Pt2Pd2GeSi (Pmmm)

The starting structure is that of Pt2Si (I4/mmm), with 1/2 of the Si replaced by Ge and 1/2 of the Pt replaced by Pd in one ordered arrangement.

Structure relaxed by PBEsol in the program VASP. Relaxed separately: the machine-learned potential SevenNet-l3i5 and SCAN (VASP).

Computing times, on virtual CPUs of a shared server
Method | k-points | One run
PBEsol (VASP) | 9×9×6 | 2.2 min on 1 CPU
SCAN (VASP) | 9×9×6 | 1.7 min on 4 CPUs
SevenNet-l3i5 | n/a | under 1 s on 1 CPU
One run is the wall time to compute the 6-atom cell from scratch, at fixed geometry with those k-points, plus any analysis of its bands, orbitals and charges, which differs between methods.

The density of states is a broadened average over interpolated bands, and can be 20% or more from the value at the Fermi level itself.

Orthorhombic, Pmmm (No. 47), with a = 3.911 Å, b = 3.961 Å, c = 6.101 Å
Si 1a (0, 0, 0)
Ge 1h (1/2, 1/2, 1/2)
Pd 2r (0, 1/2, 0.239)
Pt 2s (1/2, 0, 0.241)

Property | PBEsol | SevenNet-l3i5 | SCAN
Formation energy (eV/atom) | −0.573 | −0.585 | −0.670
Volume per atom (Å³) | 15.75 | 16.37 | 15.57
Bulk modulus (GPa) | n/a | 164 | n/a
Density of states at E_F (states/eV per atom) | 0.30 | n/a | 0.28

It has no band gap in PBEsol.

At 0 K, SevenNet-l3i5 finds it unstable, with imaginary vibration in a supercell of 48 atoms (down to 27i cm⁻¹).